Crystal record: Cu2MnO4 (Imma)

The starting structure is that of AgCdVO4 (Pnma), with V replaced by Mn, Cd replaced by Cu, and Ag replaced by Cu.

Method
VASP relaxed the atoms and the lattice in PBE+U, with PBE PAW potentials (O, Mn_pv, Cu), a 520 eV cutoff, Gaussian smearing of 0.05 eV, U = 3.9 eV on Mn d and 2×4×4 k-points along the computed cell's own vectors. r2SCAN was run once at that geometry, with no U, from the same starting spins. The spins are collinear and spin–orbit coupling is left out, so no moment has an orbital part. An atom's moment is the part within a sphere round it, so the atoms' moments needn't add up to the cell's. In a test, such moments on V to Ni lay typically 0.2 to 0.4 μB from measured ordered moments. In a test, a search of spin orders like the one below ended with antiparallel spins for three in four known antiferromagnets, and with parallel ones for seven in eight ferromagnets.

Computing times, on virtual CPUs of a shared Intel Xeon server
Method | k-points | Work | Runs | Total CPU time
PBE+U (VASP) | 2×4×4 | 1 cell of 28 atoms, relaxed | 6 | 7.3 h
r2SCAN (VASP) | 2×4×4 | 1 cell of 28 atoms, fixed geometry | 1 | 2.3 h
A total includes any relaxation, mostly from another method's geometry, and further runs for band edges, spin states, other properties or references, whose cells and meshes can differ.

A machine-learned potential finds that the relaxed structure, once disturbed, distorts and gains about 28 meV per atom or more. The atoms moved far, or the cell changed much in shape, as it relaxed. So its bonds may not be those of the starting structure. In a metal, r2SCAN tends to overstate moments. The PBE+U formation energy is against the pure elements, each relaxed by the same method but with no U on Mn. It includes the fitted corrections of Wang et al. (2021) that the Materials Project uses: −0.687 eV for each O and −1.668 eV for each Mn. In a test on known compounds, such values lay typically 0.05 eV per atom from measured enthalpies, and over 0.18 in one case of ten. It doesn't show whether the crystal is stable against other compounds.

Structure
The crystal is orthorhombic (Imma). Its 28-atom cell in JSON:
{"lattice_angstrom": [[11.7712, 0.0, 0.0], [0.0, 5.6435, 0.0], [0.0, 0.0, 5.2904]], "species": ["O", "O", "O", "O", "O", "O", "O", "O", "O", "O", "O", "O", "O", "O", "O", "O", "Mn", "Mn", "Mn", "Mn", "Cu", "Cu", "Cu", "Cu", "Cu", "Cu", "Cu", "Cu"], "fractional": [[0.1047, 0.75, 0.0011], [0.3953, 0.25, 0.5011], [0.8953, 0.25, 0.9989], [0.6047, 0.75, 0.4989], [0.3953, 0.75, 0.4989], [0.1047, 0.25, 0.9989], [0.6047, 0.25, 0.5011], [0.8953, 0.75, 0.0011], [0.3009, 0.5, 0.0], [0.1991, 0.5, 0.5], [0.6991, 0.0, 0.0], [0.8009, 0.0, 0.5], [0.6991, 0.5, 0.0], [0.8009, 0.5, 0.5], [0.3009, 0.0, 0.0], [0.1991, 0.0, 0.5], [0.25, 0.75, 0.25], [0.25, 0.25, 0.75], [0.75, 0.25, 0.75], [0.75, 0.75, 0.25], [0.75, 0.75, 0.75], [0.75, 0.25, 0.25], [0.25, 0.25, 0.25], [0.25, 0.75, 0.75], [0.5, 0.5, 0.5], [0.0, 0.5, 0.0], [0.5, 0.0, 0.5], [0.0, 0.0, 0.0]]}

Spin moments in μB, in the same order of atoms:
PBE+U: −0.03 −0.03 −0.03 −0.03 −0.03 −0.03 −0.03 −0.03 −0.13 −0.13 −0.13 −0.13 −0.13 −0.13 −0.13 −0.13 4.00 4.00 4.00 4.00 −0.21 −0.21 −0.21 −0.21 0.02 0.02 0.02 0.02
r2SCAN: 0.03 0.03 0.03 0.03 0.03 0.03 0.03 0.03 0.11 0.11 0.11 0.11 0.11 0.11 0.11 0.11 3.71 3.71 3.71 3.71 0.51 0.51 0.51 0.51 0.05 0.05 0.05 0.05

Results
Net spin moment of the 28-atom cell: PBE+U gives 14.31 μB, r2SCAN gives 18.74 μB
Formation energy: PBE+U gives −1.211 eV/atom
Volume: PBE+U gives 12.55 Å³ per atom

In PBE+U the state given has parallel spins, and no gap or one of under 0.1 eV. Its spins started with sizes of 5 μB on Mn and 1 μB on Cu. The crystal was first relaxed from a start with parallel spins, and two other patterns of signs were then tried at that geometry. The first state is the one given. The nearest other had antiparallel spins that cancel, and lay 5 meV per atom of Mn above it. So small a difference leaves the true order open. The relaxation kept the symmetry of the atoms and their starting spins. Any distortions of under 0.02 Å were then averaged out. The crystal started in the space group Pnma and ended in Imma. r2SCAN reached another spin state than PBE+U did.